Trigonal RbNaTeI6 from first principles

RbNaTeI6 was derived from RbNaTeBr6 (P312) by replacing Br by I.

Method
Structure relaxed by r2SCAN in our DFT code. Also run on that structure: the hybrid HSE06 (VASP). Relaxed separately: PBEsol (VASP).

Computing times, on virtual CPUs of a shared AMD EPYC server
Method | k-points | One run
r2SCAN (our DFT code) | 4×4×3 | 68 s on 1 CPU
PBEsol (VASP) | 4×4×3 | not given
rSCAN (GPAW) | 4×4×3 | not given
DD-RSH-CAM (VASP) | 2×2×2 | not given
HSE06 (VASP) | 2×2×2 | not given
One run is the wall time to compute the 9-atom cell from scratch, at fixed geometry with those k-points, plus any analysis of its bands, orbitals and charges, which differs between methods. One run of DD-RSH-CAM (VASP) leaves out the run for its permittivity. Semilocal runs correct the energies, forces and stresses of HSE06 (VASP) for a coarse k-mesh, and a single run's time leaves them out.

Spin-orbit coupling is left out of the properties listed below, though the crystal holds I and Te. The formation energy's elemental references include the I2 molecule. The HSE06 k-mesh is coarse, which can put its gap about 0.05 eV off.

Structure
data_RbNaTeI6
_symmetry_space_group_name_H-M 'P312'
_symmetry_Int_Tables_number 149
_cell_length_a 7.985
_cell_length_b 7.985
_cell_length_c 7.893
_cell_angle_alpha 90
_cell_angle_beta 90
_cell_angle_gamma 120
loop_
_atom_site_label
_atom_site_fract_x
_atom_site_fract_y
_atom_site_fract_z
Na1 0.3333 0.6667 0.5
I1 0.6426 0.0204 0.2799
Rb1 0 0 0
Te1 0.6667 0.3333 0.5

Properties
Property | r2SCAN | HSE06 | PBEsol
Band gap (eV) | 2.26 | 2.72 | 2.04
Formation energy (eV/atom) | −0.930 | n/a | −0.854
Volume per atom (Å³) | 48.43 | n/a | 46.77
Bulk modulus (GPa) | n/a | n/a | 7
Harmonic-mean electron mass (m_e) | 1.558 | 1.371 | 1.332
Harmonic-mean hole mass (m_e) | n/a | n/a | 4.37

In r2SCAN the gap is nearly direct; the valence edge is mainly I p; the conduction edge is mainly I p and Te p. Local-orbital LDA in the program CP2K disagrees on the harmonic-mean electron mass, giving 0.711 m_e. PBEsol+D4 in our DFT code disagrees on the harmonic-mean electron mass, giving 0.854 m_e.

Stability
At 0 K, r2SCAN finds a vibration that is very soft or unstable.